Tetragonal LaGa6AlN8 from first principles

This crystal was modelled from YGa6AlN8 (P-42m; itself made from Ga3AlN4 by substitution) by replacing Y by La.

r2SCAN: meta-GGA DFT (our DFT code), gave the structure
HSE06: hybrid DFT (VASP), at the r2SCAN geometry

Computing times, on virtual CPUs of a shared AMD EPYC server
Method | k-points | One run
r2SCAN (our DFT code) | 6×6×3 | 82 s on 1 CPU
MN12-L (VASP) | 6×6×3 | not given
r2SCAN+SOC (our DFT code) | 6×6×3 | 1.7 min on 2 CPUs
HSE06 (VASP) | 3×3×2 | not given
HISS+SOC (our DFT code) | 3×3×2 | 6.6 min on 2 CPUs
One run is the wall time to compute the 16-atom cell from scratch, at fixed geometry with those k-points, plus any analysis of its bands, orbitals and charges, which differs between methods.

For the thermal conductivity, force constants were fitted to randomly displaced supercells, with k-meshes of their own, for the phonons' Boltzmann equation with three-phonon, four-phonon and isotope scattering. The crystal is perfect, ordered and at its 0 K volume, and conduction and scattering by electrons are left out. With r2SCAN or PBEsol, half of about 90 measured crystals came within a fifth and nine in ten within a factor of 2, not counting the softest and most anharmonic, for which no value is given. A random alloy can conduct several times less than an ordered one, and tens of times less if its masses differ widely. A learned potential lacks long-range dipole forces, and is typically 10 to 25% from DFT.

The crystal is tetragonal (P-42m). Its primitive cell in POSCAR format:
LaGa6AlN8
1.0
4.6266 0 0
0 4.6266 0
0 0 9.2026
N Al Ga La
8 1 6 1
Direct
0.7182 0.7182 0.3507
0.2818 0.2818 0.3507
0.2407 0.7593 0.1134
0.7593 0.2407 0.1134
0.7593 0.7593 0.8866
0.2407 0.2407 0.8866
0.2818 0.7182 0.6493
0.7182 0.2818 0.6493
0 0 0
0 0.5 0.2328
0.5 0 0.2328
0.5 0.5 0
0 0.5 0.7672
0.5 0 0.7672
0.5 0.5 0.5
0 0 0.5

At 0 K, r2SCAN finds no imaginary vibration at the zone centre.

Method | Band gap (eV) | Formation energy (eV/atom) | Volume per atom (Å³) | Mean lattice thermal conductivity at 300 K (W/(m K))
r2SCAN | 1.25 | −0.732 | 12.31 | 21.0
HSE06 | 2.13 | n/a | n/a | n/a

In r2SCAN the gap is indirect; the valence edge is mainly N p; the conduction edge is mainly N s and Ga s. The machine-learned potential PET-OMAD-S disagrees on the mean lattice thermal conductivity at 300 K, giving 12.4 W/(m K). The hybrid HISS+SOC in our DFT code disagrees on the band gap, giving 2.89 eV.